Relaxed structures: AlGa3As4

In AlGa3As4, a fraction x of the Ga atoms was replaced by In. Every composition used one cell of 8 atoms with 3 of these sites, and the atoms and the lattice relaxed.

AlIn2GaAs4 (P-42m), relaxed in r2SCAN (VASP):
{"group": "P-42m", "cell": {"a": 5.875, "c": 5.912}, "sites": [["Al", "1b", 0.5, 0.5, 0.5], ["As", "4n", 0.2505, 0.2505, 0.2706], ["Ga", "1c", 0, 0, 0.5], ["In", "2e", 0, 0.5, 0]]}
